Crystal record: CrAl12 (Im-3)

The starting structure is a calculated one, made by putting other elements into a structure from the Materials Project or the Crystallography Open Database and relaxing it with the learned potential PET-OMat.

r2SCAN: meta-GGA DFT (our DFT code), gave the structure
HSE06: hybrid DFT (our DFT code), at the r2SCAN geometry
PBEsol: plane-wave DFT (our DFT code), relaxed for itself
MACE-MPA-0: machine-learned potential, relaxed for itself

Computing times, on virtual CPUs of a shared AMD EPYC server
Method | k-points | One run
r2SCAN (our DFT code) | 6×6×6 | 25 s on 1 CPU
r2SCAN (VASP) | 6×6×6 | not given
PBEsol (our DFT code) | 6×6×6 | 17 s on 1 CPU
rMS-RPBEl (VASP) | 6×6×6 | not given
r2SCAN (VASP, second run) | 6×6×6 | not given
HSE06 (our DFT code) | 6×6×6 | 45 s on 4 CPUs
MACE-MPA-0 | n/a | under 1 s on 1 CPU
PBEsol+DMFT (w2dynamics) | 6×6×6 | not given
One run is the wall time to compute the 13-atom cell from scratch, at fixed geometry with those k-points, plus any analysis of its bands, orbitals and charges, which differs between methods. DMFT's k-points and times are for primitive cells, which can have fewer atoms, and one run covers its bands and all the iterations of its loop.

The properties listed below are for a state with no moment on Cr. HSE06 tends to make a metal's bands too wide and its moments too large, so a GGA is often nearer to measurement. The density of states is a broadened average over interpolated bands, and can be 20% or more from the value at the Fermi level itself.

data_CrAl12
_symmetry_space_group_name_H-M 'Im-3'
_symmetry_Int_Tables_number 204
_cell_length_a 7.454
_cell_length_b 7.454
_cell_length_c 7.454
_cell_angle_alpha 90
_cell_angle_beta 90
_cell_angle_gamma 90
loop_
_atom_site_label
_atom_site_fract_x
_atom_site_fract_y
_atom_site_fract_z
Al1 0 0.3041 0.1848
Cr1 0 0 0

At 0 K, PBEsol finds no imaginary vibration at the zone centre.

Formation energy (eV/atom): r2SCAN gives −0.045, PBEsol gives −0.068, MACE-MPA-0 gives −0.073
Volume per atom (Å³): r2SCAN gives 15.93, PBEsol gives 15.95, MACE-MPA-0 gives 16.06
Bulk modulus (GPa): PBEsol gives 94, MACE-MPA-0 gives 82
Density of states within 0.4 eV of E_F (states/eV per atom): r2SCAN gives 0.37, HSE06 gives 0.30, PBEsol gives 0.40
Shear modulus (GPa): PBEsol gives 60, MACE-MPA-0 gives 41
Debye temperature from elasticity (K): PBEsol gives 584, MACE-MPA-0 gives 488

It has no band gap in r2SCAN, and the states at the Fermi level are mainly Al p and Cr d. It has none in HSE06 either. Dynamical mean-field theory (PBEsol+DMFT in w2dynamics; U = 4.5 eV and J = 0.7 eV on Cr d) describes the paramagnet at 600 K. Such results depend on U and J. The paramagnet is a Fermi liquid. It has a mass enhancement of 1.1 and no large unscreened d moment.